Ta2Nb2V3C7 (R-3m)

The starting structure is that of TaC (Fm-3m), with 3/7 of the Ta replaced by V and 2/7 of the Ta replaced by Nb in one ordered arrangement.

How was it computed?
r2SCAN: meta-GGA DFT, gave the structure
PBEsol: plane-wave DFT, relaxed for itself
PET-OMat-S: machine-learned potential, relaxed for itself

Computing times, on virtual CPUs of a shared AMD EPYC server
Method | k-points | One run
r2SCAN | 11×11×11 | 2 min on 2 CPUs
PBEsol | 11×11×11 | 88 s on 6 CPUs
r2SCAN+SOC | 11×11×11 | 2.5 min on 4 CPUs
PET-OMat-S | n/a | under 1 s on 1 CPU
One run is the wall time to compute the 14-atom cell from scratch, at fixed geometry with those k-points, plus any analysis of its bands, orbitals and charges, which differs between methods.

The formation energy's elemental references include diamond-cubic C. The density of states is a broadened average over interpolated bands, and can be 20% or more from the value at the Fermi level itself.

Where are the atoms?
data_Ta2Nb2V3C7
_symmetry_space_group_name_H-M 'R-3m'
_symmetry_Int_Tables_number 166
_cell_length_a 3.083
_cell_length_b 3.083
_cell_length_c 52.301
_cell_angle_alpha 90
_cell_angle_beta 90
_cell_angle_gamma 120
loop_
_atom_site_label
_atom_site_fract_x
_atom_site_fract_y
_atom_site_fract_z
C1 0 0 0.4272
C2 0 0 0.1446
C3 0 0 0.2889
C4 0 0 0
V1 0 0 0.5
V2 0 0 0.355
Nb1 0 0 0.2138
Ta1 0 0 0.0691

What does the calculation predict?
Formation energy (eV/atom): r2SCAN gives −0.619, PBEsol gives −0.562, PET-OMat-S gives −0.502
Bulk modulus (GPa): PBEsol gives 323, PET-OMat-S gives 287
Density of states within 0.4 eV of E_F (states/eV per atom): r2SCAN gives 0.45, PBEsol gives 0.46
Shear modulus (GPa): PBEsol gives 212, PET-OMat-S gives 179

What is known of its stability?
At 0 K, PBEsol finds no imaginary vibration at the zone centre.